Relaxed structures: Sn2TiO4

In Sn2TiO4, one Sn atom in 8 was replaced by Mn or Te. All runs used one cell of 28 atoms, in which the atoms and the lattice relaxed.

Sn2TiO4 (P42/mbc), relaxed in vdW-DF3-opt1 (Quantum ESPRESSO):
{"group": "P4_2/mbc", "cell": {"a": 8.498, "c": 5.929}, "sites": [["O", "8g", 0.1632, 0.3368, 0.25], ["O", "8h", 0.0964, 0.6209, 0], ["Sn", "8h", 0.1461, 0.16, 0], ["Ti", "4d", 0, 0.5, 0.25]]}

Sn2TiO4 (P42/mbc), relaxed in PBE0-1/3 (our DFT code):
{"group": "P4_2/mbc", "cell": {"a": 8.512, "c": 5.885}, "sites": [["O", "8g", 0.1627, 0.3373, 0.25], ["O", "8h", 0.098, 0.6172, 0], ["Sn", "8h", 0.1472, 0.1645, 0], ["Ti", "4d", 0, 0.5, 0.25]]}

Mn substituting for Sn in Sn2TiO4 (P42/mbc), 1 in 8, spin-polarized, relaxed in HSE06 (our DFT code):
28
Lattice="0 0 5.9442 8.4831 -0.0752 0 -0.0784 8.478 0" pbc="T T T"
O 3.377 0.869 0
Mn 1.505 1.576 0
Sn 5.415 2.812 0
O 7.533 3.228 0
O 0.819 5.171 0
Sn 2.969 5.559 0
Sn 7.219 7.099 0
O 5.082 7.441 0
O 5.594 1.351 1.485
O 1.206 2.762 1.538
Ti 8.422 4.15 1.48
O 7.104 5.646 1.482
O 2.816 7.012 1.486
Ti 4.173 8.423 1.493
O 3.237 0.758 2.972
Sn 7.072 1.215 2.972
Sn 2.712 2.952 2.972
O 7.359 3.404 2.972
O 0.968 5.028 2.972
Sn 5.633 5.444 2.972
Sn 1.348 7.188 2.972
O 5.19 7.608 2.972
O 1.206 2.762 4.406
O 5.594 1.351 4.46
Ti 8.422 4.15 4.464
O 7.104 5.646 4.463
O 2.816 7.012 4.459
Ti 4.173 8.423 4.451

Mn substituting for Sn in Sn2TiO4 (P42/mbc), 1 in 8, spin-polarized, relaxed in PBEsol (our DFT code):
28
Lattice="0 0 5.9418 8.1819 -0.0684 0 -0.0679 8.6346 0" pbc="T T T"
O 3.208 0.883 0
Mn 1.435 1.665 0
Sn 5.141 2.829 0
O 7.229 3.318 0
O 0.837 5.245 0
Sn 2.969 5.704 0
Sn 7.044 7.23 0
O 4.918 7.582 0
O 5.41 1.372 1.484
O 1.176 2.795 1.529
Ti 8.121 4.244 1.483
O 6.856 5.763 1.484
O 2.708 7.145 1.495
Ti 4.021 8.581 1.496
O 3.051 0.749 2.971
Sn 6.907 1.295 2.971
Sn 2.702 2.945 2.971
O 7.039 3.505 2.971
O 1.004 5.075 2.971
Sn 5.36 5.611 2.971
Sn 1.212 7.268 2.971
O 5.072 7.787 2.971
O 1.176 2.795 4.413
O 2.708 7.145 4.447
Ti 4.021 8.581 4.445
O 5.41 1.372 4.458
Ti 8.121 4.244 4.459
O 6.856 5.763 4.458

Mn substituting for Sn in Sn2TiO4 (P42/mbc), 1 in 8, spin-polarized, relaxed in r2SCAN (our DFT code):
28
Lattice="0 0 5.9503 8.5532 -0.0701 0 -0.0747 8.3869 0" pbc="T T T"
O 3.405 0.89 0
Mn 1.533 1.545 0
Sn 5.489 2.825 0
O 7.61 3.168 0
O 0.82 5.14 0
Sn 2.968 5.465 0
Sn 7.27 7.058 0
O 5.123 7.346 0
O 5.634 1.359 1.488
O 1.224 2.709 1.536
Ti 8.495 4.109 1.482
O 7.165 5.6 1.484
O 2.844 6.923 1.487
Ti 4.21 8.337 1.49
O 3.253 0.76 2.975
Sn 7.115 1.183 2.975
Sn 2.732 2.926 2.975
O 7.422 3.359 2.975
O 0.983 4.98 2.975
Sn 5.691 5.376 2.975
Sn 1.377 7.135 2.975
O 5.241 7.526 2.975
O 1.224 2.709 4.414
O 5.634 1.359 4.463
Ti 8.495 4.109 4.468
O 7.165 5.6 4.466
O 2.844 6.923 4.464
Ti 4.21 8.337 4.461

Mn substituting for Sn in Sn2TiO4 (P42/mbc), 1 in 8, spin-polarized, relaxed in PBE0-1/3 (our DFT code):
28
Lattice="0 0 5.9171 8.4288 -0.0795 0 -0.0823 8.4651 0" pbc="T T T"
O 3.345 0.856 0
Mn 1.452 1.545 0
Sn 5.373 2.806 0
O 7.483 3.217 0
O 0.814 5.164 0
Sn 2.953 5.549 0
Sn 7.182 7.08 0
O 5.057 7.437 0
O 5.557 1.35 1.478
O 1.2 2.763 1.533
Ti 8.371 4.137 1.475
O 7.057 5.638 1.474
O 2.795 6.998 1.479
Ti 4.142 8.41 1.484
O 3.212 0.752 2.959
Sn 7.028 1.216 2.959
Sn 2.703 2.938 2.959
O 7.308 3.398 2.959
O 0.963 5.022 2.959
Sn 5.591 5.443 2.959
Sn 1.333 7.171 2.959
O 5.157 7.6 2.959
O 5.557 1.35 4.439
O 1.2 2.763 4.384
Ti 8.371 4.137 4.442
O 7.057 5.638 4.443
O 2.795 6.998 4.438
Ti 4.142 8.41 4.433

Te substituting for Sn in Sn2TiO4 (P42/mbc), 1 in 8, relaxed in HSE06 (our DFT code):
28
Lattice="0 0 5.8596 8.7714 -0.1927 0 -0.1835 8.6152 0" pbc="T T T"
O 3.822 0.82 0
Te 0.79 1.463 0
Sn 5.559 2.689 0
O 7.69 3.368 0
O 0.767 5.312 0
Sn 2.961 5.583 0
Sn 7.323 7.127 0
O 5.215 7.421 0
O 1.145 2.774 1.434
Ti 4.308 8.479 1.44
O 5.876 1.266 1.493
Ti 8.553 4.262 1.468
O 7.251 5.647 1.496
O 2.94 7.057 1.467
O 3.428 0.674 2.93
Sn 7.357 1.156 2.93
Sn 2.713 2.787 2.93
O 7.623 3.354 2.93
O 0.893 5.132 2.93
Sn 5.689 5.517 2.93
Sn 1.484 7.341 2.93
O 5.358 7.624 2.93
O 5.876 1.266 4.367
O 1.145 2.774 4.426
Ti 8.553 4.262 4.392
O 7.251 5.647 4.364
O 2.94 7.057 4.393
Ti 4.308 8.479 4.42

Te substituting for Sn in Sn2TiO4 (P42/mbc), 1 in 8, relaxed in PBEsol (our DFT code):
28
Lattice="0 0 5.851 8.6285 -0.1525 0 -0.1432 8.5229 0" pbc="T T T"
O 3.702 0.894 0
Te 0.744 1.358 0
Sn 5.459 2.742 0
O 7.595 3.315 0
O 0.793 5.271 0
Sn 2.971 5.51 0
Sn 7.266 7.097 0
O 5.153 7.371 0
O 1.163 2.718 1.418
Ti 4.255 8.432 1.435
O 5.77 1.311 1.496
Ti 8.463 4.224 1.466
O 7.16 5.623 1.496
O 2.922 6.991 1.471
O 3.307 0.691 2.925
Sn 7.27 1.152 2.925
Sn 2.722 2.8 2.925
O 7.501 3.338 2.925
O 0.961 5.048 2.925
Sn 5.589 5.485 2.925
Sn 1.443 7.276 2.925
O 5.338 7.61 2.925
O 5.77 1.311 4.355
O 1.163 2.718 4.433
Ti 8.463 4.224 4.385
O 7.16 5.623 4.355
O 2.922 6.991 4.38
Ti 4.255 8.432 4.416

Te substituting for Sn in Sn2TiO4 (P42/mbc), 1 in 8, relaxed in r2SCAN (our DFT code):
28
Lattice="0 0 5.868 8.7639 -0.1854 0 -0.1767 8.5932 0" pbc="T T T"
O 3.81 0.85 0
Te 0.801 1.432 0
Sn 5.563 2.707 0
O 7.691 3.344 0
O 0.775 5.314 0
Sn 2.958 5.561 0
Sn 7.315 7.118 0
O 5.207 7.396 0
O 1.158 2.758 1.437
Ti 4.304 8.468 1.441
O 5.873 1.28 1.495
Ti 8.558 4.25 1.471
O 7.244 5.641 1.499
O 2.934 7.04 1.469
O 3.403 0.684 2.934
Sn 7.357 1.153 2.934
Sn 2.728 2.781 2.934
O 7.615 3.342 2.934
O 0.917 5.119 2.934
Sn 5.682 5.509 2.934
Sn 1.473 7.316 2.934
O 5.37 7.618 2.934
O 5.873 1.28 4.373
O 1.158 2.758 4.431
Ti 8.558 4.25 4.397
O 7.244 5.641 4.369
O 2.934 7.04 4.399
Ti 4.304 8.468 4.427

Te substituting for Sn in Sn2TiO4 (P42/mbc), 1 in 8, relaxed in vdW-DF3-opt1 (Quantum ESPRESSO):
28
Lattice="0 0 5.8715 8.6635 -0.1493 0 -0.14 8.5521 0" pbc="T T T"
O 3.721 0.894 0
Te 0.773 1.369 0
Sn 5.481 2.762 0
O 7.626 3.341 0
O 0.792 5.289 0
Sn 2.986 5.523 0
Sn 7.297 7.132 0
O 5.169 7.392 0
O 1.163 2.732 1.435
Ti 4.275 8.462 1.441
O 5.792 1.311 1.498
Ti 8.494 4.244 1.471
O 7.198 5.647 1.506
O 2.941 7.017 1.477
O 3.327 0.693 2.936
Sn 7.304 1.155 2.936
Sn 2.748 2.815 2.936
O 7.526 3.363 2.936
O 0.969 5.053 2.936
Sn 5.606 5.504 2.936
Sn 1.442 7.291 2.936
O 5.36 7.642 2.936
O 5.792 1.311 4.374
O 1.163 2.732 4.436
Ti 8.494 4.244 4.4
O 7.198 5.647 4.365
O 2.941 7.017 4.394
Ti 4.275 8.462 4.431

Te substituting for Sn in Sn2TiO4 (P42/mbc), 1 in 8, relaxed in PBE0-1/3 (our DFT code):
28
Lattice="0 0 5.834 8.7322 -0.1914 0 -0.1818 8.5964 0" pbc="T T T"
O 3.81 0.817 0
Te 0.787 1.466 0
Sn 5.532 2.678 0
O 7.654 3.365 0
O 0.764 5.3 0
Sn 2.95 5.575 0
Sn 7.292 7.106 0
O 5.192 7.404 0
O 1.142 2.775 1.426
Ti 4.289 8.46 1.435
O 5.855 1.261 1.486
Ti 8.516 4.252 1.461
O 7.216 5.632 1.49
O 2.922 7.046 1.46
O 3.418 0.674 2.917
Sn 7.328 1.155 2.917
Sn 2.702 2.787 2.917
O 7.591 3.345 2.917
O 0.89 5.124 2.917
Sn 5.662 5.503 2.917
Sn 1.471 7.322 2.917
O 5.332 7.604 2.917
O 5.855 1.261 4.348
O 7.216 5.632 4.344
O 1.142 2.775 4.407
Ti 8.516 4.252 4.373
O 2.922 7.046 4.374
Ti 4.289 8.46 4.399
